Relaxed structures: ZrTiH4

Biaxial strain was applied to ZrTiH4 in the (001) plane. Positive strain is tensile. Indices refer to the conventional cell of the ordered crystal (C2/m). On the tetragonal axes of the simpler crystal in which Ti and Zr aren't told apart, (001) is of the type {101}. The atoms and the rest of the lattice relaxed, so that the only stress is the imposed one.

ZrTiH4 (C2/m), -1% biaxial strain in the (001) plane, relaxed in PBE (VASP):
{"group": "C2/m", "cell": {"a": 5.456, "b": 3.345, "c": 5.58, "beta": 104.67}, "sites": [["H", "4i", 0.117, 0.5, 0.8542], ["H", "4i", 0.1286, 0, 0.3872], ["Ti", "2d", 0, 0.5, 0.5], ["Zr", "2a", 0, 0, 0]]}

ZrTiH4 (C2/m), -2% biaxial strain in the (001) plane, relaxed in PBE (VASP):
{"group": "C2/m", "cell": {"a": 5.402, "b": 3.311, "c": 5.706, "beta": 105.78}, "sites": [["H", "4i", 0.1131, 0.5, 0.8498], ["H", "4i", 0.1258, 0, 0.3842], ["Ti", "2d", 0, 0.5, 0.5], ["Zr", "2a", 0, 0, 0]]}

ZrTiH4 (C2/m), -3% biaxial strain in the (001) plane, relaxed in PBE (VASP):
{"group": "C2/m", "cell": {"a": 5.348, "b": 3.277, "c": 5.796, "beta": 106.38}, "sites": [["H", "4i", 0.1101, 0.5, 0.846], ["H", "4i", 0.1238, 0, 0.3819], ["Ti", "2d", 0, 0.5, 0.5], ["Zr", "2a", 0, 0, 0]]}

ZrTiH4 (C2/m), -3% biaxial strain in the (001) plane, other dimensions held, relaxed in PBE (VASP):
{"group": "C2/m", "cell": {"a": 5.345, "b": 3.277, "c": 5.483, "beta": 104.03}, "sites": [["H", "4i", 0.1171, 0.5, 0.8516], ["H", "4i", 0.129, 0, 0.3872], ["Ti", "2d", 0, 0.5, 0.5], ["Zr", "2a", 0, 0, 0]]}
